Relaxed structures: ScSbS3

The amount of Pb in a sheet of ScSbS3 was varied, by putting it in place of one Sc atom in cells of 35 and 20 atoms. In each cell the atoms and the in-plane lattice relaxed.

Pb substituting for Sc in a sheet of ScSbS3, 14.3% Pb, spin-polarized, relaxed in PBEsol (VASP):
35
Lattice="-1.9036 9.8913 0 -7.6144 -6.5942 0 0 0 19.2013" pbc="T T F"
S -3.888 -2.253 6.383
S -7.638 -2.236 6.407
S -1.815 1.057 6.383
S -5.718 1.197 6.383
S -7.614 4.396 6.383
S -3.829 4.436 6.407
S -1.859 7.692 6.407
Sb -7.62 -4.427 7.829
Sb -5.718 -1.137 7.845
Sb -1.867 -1.086 7.845
Sb -7.585 2.209 7.829
Sb -3.837 2.223 7.845
Sb -5.735 5.516 7.829
Sb -1.904 5.495 7.847
S -5.703 -3.142 9.658
S -0.138 -0.071 9.658
S -7.628 0.011 9.7
S -3.807 0 9.674
S -5.58 3.213 9.658
S -1.888 3.303 9.7
S -3.81 6.577 9.7
Sc -3.783 -2.153 11.32
Sc -7.629 -2.15 11.318
Sc -5.684 1.056 11.32
Sc -1.954 1.097 11.32
Sc -3.758 4.385 11.318
Sc -1.938 7.656 11.318
Pb -7.614 4.396 11.585
S -5.703 -1.113 12.502
S -1.895 -1.085 12.502
S -3.823 2.199 12.502
S -1.904 5.495 12.52
S -7.806 -4.283 12.613
S -7.616 1.975 12.613
S -5.517 5.605 12.613

Pb substituting for Sc in a sheet of ScSbS3, 25% Pb, spin-polarized, relaxed in PBEsol (VASP):
20
Lattice="7.6547 0 0 -3.8274 6.6292 0 0 0 19.2013" pbc="T T F"
S 1.914 1.105 6.362
S 5.741 1.152 6.399
S -0.041 4.396 6.399
S 3.869 4.396 6.399
Sb -0.014 2.218 7.791
Sb 3.842 2.218 7.791
Sb -1.914 5.508 7.791
Sb 1.914 5.524 7.94
S -1.914 3.315 9.66
S 1.914 3.418 9.665
S 0.09 6.577 9.665
S 3.738 6.577 9.665
Sc 5.741 1.075 11.276
Sc 0.026 4.434 11.276
Sc 3.801 4.434 11.276
Pb 1.914 1.105 11.636
S 1.914 5.524 12.477
S -0.206 2.329 12.602
S 4.034 2.329 12.602
S -1.914 5.286 12.602
